Relaxed structures: CoSi2

The crystal structure of CoSi2 was changed from I4/mcm to C2/m, AlB2 type or Pnnm. The composition was held, and the atoms and the lattice relaxed within each structure's symmetry.

CoSi2 (I4/mcm), relaxed in OFR2 (VASP):
{"group": "I4/mcm", "cell": {"a": 5.435, "c": 4.81}, "sites": [["Co", "4a", 0, 0, 0.25], ["Si", "8h", 0.1581, 0.3419, 0.5]]}

CoSi2 (C2/m), unstable to distortion according to a learned potential, relaxed in r2SCAN (VASP):
{"group": "C2/m", "cell": {"a": 7.842, "b": 3.337, "c": 6.57, "beta": 119.85}, "sites": [["Co", "4i", 0.1531, 0, 0.192], ["Si", "4i", 0.1013, 0.5, 0.9014], ["Si", "4i", 0.1669, 0, 0.5587]]}

CoSi2 (C2/m), unstable to distortion according to a learned potential, relaxed in OFR2 (VASP):
{"group": "C2/m", "cell": {"a": 7.867, "b": 3.312, "c": 6.598, "beta": 119.98}, "sites": [["Co", "4i", 0.1531, 0, 0.1922], ["Si", "4i", 0.1005, 0.5, 0.9001], ["Si", "4i", 0.1654, 0, 0.5566]]}

CoSi2 (P6/mmm), unstable to distortion according to a learned potential, relaxed in r2SCAN (VASP):
{"group": "P6/mmm", "cell": {"a": 4.109, "c": 2.482}, "sites": [["Co", "1a", 0, 0, 0], ["Si", "2d", "1/3", "2/3", 0.5]]}

CoSi2 (P6/mmm), unstable to distortion according to a learned potential, relaxed in OFR2 (VASP):
{"group": "P6/mmm", "cell": {"a": 4.112, "c": 2.478}, "sites": [["Co", "1a", 0, 0, 0], ["Si", "2d", "1/3", "2/3", 0.5]]}

CoSi2 (Pnnm), unstable to distortion according to a learned potential, relaxed in r2SCAN (VASP):
{"group": "Pnnm", "cell": {"a": 5.394, "b": 5.602, "c": 2.605}, "sites": [["Co", "2a", 0, 0, 0], ["Si", "4g", 0.1149, 0.6865, 0.5]]}

CoSi2 (Pnnm), unstable to distortion according to a learned potential, relaxed in PBEsol (GPAW):
{"group": "Pnnm", "cell": {"a": 5.365, "b": 5.613, "c": 2.603}, "sites": [["Co", "2a", 0, 0, 0], ["Si", "4g", 0.117, 0.6863, 0.5]]}

CoSi2 (Pnnm), unstable to distortion according to a learned potential, relaxed in OFR2 (VASP):
{"group": "Pnnm", "cell": {"a": 5.41, "b": 5.581, "c": 2.601}, "sites": [["Co", "2a", 0, 0, 0], ["Si", "4g", 0.1169, 0.686, 0.5]]}
